Relaxed structures: Sc2Ga2AlN5

One point defect at a time was put into Sc2Ga2AlN5: Ga-on-Sc antisite (site 1 of 2); F interstitial. The perfect cell has 40 atoms. Its lattice was held, and the atoms relaxed.

Sc2Ga2AlN5 (R3m), relaxed in r2SCAN+D3(BJ):
{"group": "R3m", "cell": {"a": 3.047, "c": 36.735}, "sites": [["Al", "3a", 0, 0, 0.601], ["Ga", "3a", 0, 0, 0.8003], ["Ga", "3a", 0, 0, 0.9986], ["N", "3a", 0, 0, 0.1012], ["N", "3a", 0, 0, 0.2983], ["N", "3a", 0, 0, 0.4991], ["N", "3a", 0, 0, 0.6972], ["N", "3a", 0, 0, 0.9037], ["Sc", "3a", 0, 0, 0.2012], ["Sc", "3a", 0, 0, 0.3994]]}

A neutral Ga-on-Sc antisite (site 1 of 2) in Sc2Ga2AlN5 (R3m), 40-atom cell, relaxed in r2SCAN:
{"group": "R3m", "cell": {"a": 6.12, "c": 36.881}, "sites": [["Al", "3a", 0, 0, 0.1017], ["Al", "9b", 0.1681, 0.3361, 0.4338], ["Ga", "3a", 0, 0, 0.2993], ["Ga", "3a", 0, 0, 0.4982], ["Ga", "3a", 0, 0, 0.7018], ["Ga", "9b", 0.001, 0.5005, 0.4986], ["Ga", "9b", 0.0031, 0.5015, 0.3008], ["N", "3a", 0, 0, 0.1971], ["N", "3a", 0, 0, 0.4032], ["N", "3a", 0, 0, 0.6007], ["N", "3a", 0, 0, 0.7987], ["N", "3a", 0, 0, 0.9995], ["N", "9b", 0.0008, 0.5004, 0.7981], ["N", "9b", 0.0072, 0.5036, 0.4035], ["N", "9b", 0.1669, 0.3338, 0.5306], ["N", "9b", 0.1673, 0.3346, 0.9349], ["N", "9b", 0.1712, 0.3424, 0.3327], ["Sc", "3a", 0, 0, 0.9], ["Sc", "9b", 0.1667, 0.3334, 0.0344], ["Sc", "9b", 0.1671, 0.3341, 0.2326]]}

A neutral Ga-on-Sc antisite (site 1 of 2) in Sc2Ga2AlN5 (R3m), 40-atom cell, relaxed in PBEsol:
{"group": "R3m", "cell": {"a": 6.109, "c": 36.715}, "sites": [["Al", "3a", 0, 0, 0.3986], ["Al", "9b", 0.0024, 0.5012, 0.3995], ["Ga", "3a", 0, 0, 0.0015], ["Ga", "3a", 0, 0, 0.2007], ["Ga", "3a", 0, 0, 0.7982], ["Ga", "9b", 0.1671, 0.3343, 0.3346], ["Ga", "9b", 0.1681, 0.3362, 0.5326], ["N", "3a", 0, 0, 0.097], ["N", "3a", 0, 0, 0.3026], ["N", "3a", 0, 0, 0.5003], ["N", "3a", 0, 0, 0.7013], ["N", "3a", 0, 0, 0.8996], ["N", "9b", 0.0005, 0.5002, 0.3024], ["N", "9b", 0.0012, 0.5006, 0.8986], ["N", "9b", 0.0087, 0.5044, 0.5006], ["N", "9b", 0.1669, 0.3338, 0.0352], ["N", "9b", 0.1698, 0.3397, 0.43], ["Sc", "3a", 0, 0, 0.6], ["Sc", "9b", 0.0001, 0.5, 0.7991], ["Sc", "9b", 0.0008, 0.5004, 0.6007]]}

A neutral Ga-on-Sc antisite (site 1 of 2) in Sc2Ga2AlN5 (R3m), 40-atom cell, relaxed in r2SCAN+D3(BJ):
{"group": "R3m", "cell": {"a": 6.095, "c": 36.735}, "sites": [["Al", "3a", 0, 0, 0.6016], ["Al", "9b", 0.168, 0.336, 0.9339], ["Ga", "3a", 0, 0, 0.2018], ["Ga", "3a", 0, 0, 0.7994], ["Ga", "3a", 0, 0, 0.9982], ["Ga", "9b", 0.0009, 0.5005, 0.9986], ["Ga", "9b", 0.0029, 0.5014, 0.8008], ["N", "3a", 0, 0, 0.1007], ["N", "3a", 0, 0, 0.2987], ["N", "3a", 0, 0, 0.4995], ["N", "3a", 0, 0, 0.6971], ["N", "3a", 0, 0, 0.9033], ["N", "9b", 0.0008, 0.5004, 0.2981], ["N", "9b", 0.0071, 0.5036, 0.9035], ["N", "9b", 0.1669, 0.3337, 0.0306], ["N", "9b", 0.1673, 0.3345, 0.4349], ["N", "9b", 0.1712, 0.3423, 0.8327], ["Sc", "3a", 0, 0, 0.3999], ["Sc", "9b", 0.1667, 0.3334, 0.5344], ["Sc", "9b", 0.167, 0.334, 0.7326]]}

A neutral F interstitial in Sc2Ga2AlN5 (R3m), 40-atom cell, relaxed in r2SCAN:
41
Lattice="3.0598 -5.2998 0 6.1197 0 0 -3.0598 -1.7666 12.2937" pbc="T T T"
N 6.098 -1.764 1.026
N 7.616 -4.47 1.082
N 4.584 -4.426 1.066
N 3.063 -1.719 1.077
Sc 3.009 -3.548 2.175
Sc 6.128 -3.594 2.328
Sc 1.511 -0.886 2.478
Sc 4.713 -0.859 2.468
F 4.266 -2.611 3.541
N 3.082 -4.992 3.66
N 1.686 -2.723 3.698
N 0.394 -2.164 3.674
N 6.116 -5.285 3.755
Ga 1.539 -4.442 4.883
Ga 4.503 -4.562 5.009
Ga 2.904 -1.74 5.064
Ga -0.125 -1.802 5.369
N 6.023 -3.607 6.12
N 3.016 -3.549 6.109
N 4.477 -0.914 6.08
N 1.449 -0.92 6.154
Sc 2.985 -5.304 7.504
Sc 6.052 -5.323 7.49
Sc 1.469 -2.703 7.489
Sc 4.499 -2.701 7.503
N 1.462 -4.446 8.775
N 4.525 -4.445 8.776
N -0.064 -1.789 8.765
N 2.993 -1.79 8.774
Al 1.484 -6.204 9.887
Al 4.53 -6.206 9.885
Al 3.001 -3.552 9.883
Al -0.051 -3.545 9.882
N -0.058 -5.313 11.005
N 3.014 -5.314 10.987
N -1.578 -2.663 10.975
N 1.481 -2.664 10.972
Ga 1.509 -4.395 12.209
Ga 4.545 -4.385 12.184
Ga -0.028 -1.791 12.242
Ga 3.04 -1.799 12.19

A neutral F interstitial in Sc2Ga2AlN5 (R3m), 40-atom cell, relaxed in PBEsol:
41
Lattice="3.0545 -5.2906 0 6.109 0 0 -3.0545 -1.7635 12.2385" pbc="T T T"
N 6.09 -1.764 1.032
N 7.604 -4.468 1.085
N 4.579 -4.422 1.069
N 3.061 -1.715 1.081
Sc 3.005 -3.543 2.163
Sc 6.122 -3.589 2.316
Sc 1.518 -0.881 2.46
Sc 4.713 -0.86 2.468
F 4.27 -2.618 3.522
N 3.075 -4.988 3.642
N 6.107 -5.276 3.732
N 1.676 -2.719 3.672
N 0.402 -2.153 3.658
Ga 1.531 -4.435 4.867
Ga 4.496 -4.551 4.985
Ga 2.897 -1.736 5.044
Ga -0.131 -1.79 5.35
N 6.012 -3.601 6.096
N 3.009 -3.542 6.088
N 1.446 -0.916 6.136
N 4.462 -0.907 6.066
Sc 1.464 -2.697 7.45
Sc 2.978 -5.293 7.467
Sc 6.039 -5.313 7.457
Sc 4.489 -2.694 7.467
N 1.458 -4.437 8.727
N 4.515 -4.436 8.728
N -0.066 -1.785 8.715
N 2.986 -1.787 8.726
Al 1.48 -6.193 9.836
Al 4.521 -6.196 9.834
Al -0.052 -3.539 9.831
Al 2.995 -3.546 9.832
N 3.008 -5.305 10.936
N -1.576 -2.658 10.923
N 1.478 -2.66 10.92
N -0.059 -5.304 10.954
Ga 4.539 -4.381 12.134
Ga 3.034 -1.797 12.14
Ga 1.506 -4.389 12.159
Ga -0.026 -1.788 12.189

A neutral F interstitial in Sc2Ga2AlN5 (R3m), 40-atom cell, relaxed in r2SCAN+D3(BJ):
41
Lattice="3.0474 -5.2782 0 6.0948 0 0 -3.0474 -1.7594 12.2449" pbc="T T T"
N 6.075 -1.762 1.02
N 7.588 -4.458 1.075
N 4.565 -4.413 1.061
N 3.054 -1.715 1.075
Sc 2.996 -3.538 2.168
Sc 6.104 -3.59 2.314
Sc 1.506 -0.887 2.464
Sc 4.7 -0.866 2.464
F 4.236 -2.603 3.548
N 6.092 -5.268 3.741
N 3.07 -4.975 3.651
N 1.672 -2.712 3.678
N 0.379 -2.159 3.654
Ga 1.529 -4.42 4.867
Ga 4.488 -4.536 4.987
Ga 2.892 -1.729 5.039
Ga -0.125 -1.784 5.346
N 6 -3.588 6.092
N 3.003 -3.53 6.084
N 1.443 -0.912 6.129
N 4.458 -0.904 6.06
Sc 2.973 -5.278 7.473
Sc 6.028 -5.298 7.461
Sc 1.463 -2.688 7.457
Sc 4.481 -2.686 7.471
N 1.457 -4.425 8.742
N 4.507 -4.424 8.742
N -0.063 -1.779 8.731
N 2.982 -1.781 8.741
Al 1.479 -6.178 9.847
Al 4.512 -6.18 9.845
Al -0.05 -3.53 9.841
Al 2.99 -3.537 9.843
N 3.004 -5.293 10.943
N -1.568 -2.651 10.932
N 1.477 -2.653 10.928
N -0.056 -5.291 10.962
Ga 4.529 -4.372 12.135
Ga 3.027 -1.794 12.141
Ga 1.503 -4.381 12.16
Ga -0.026 -1.787 12.189
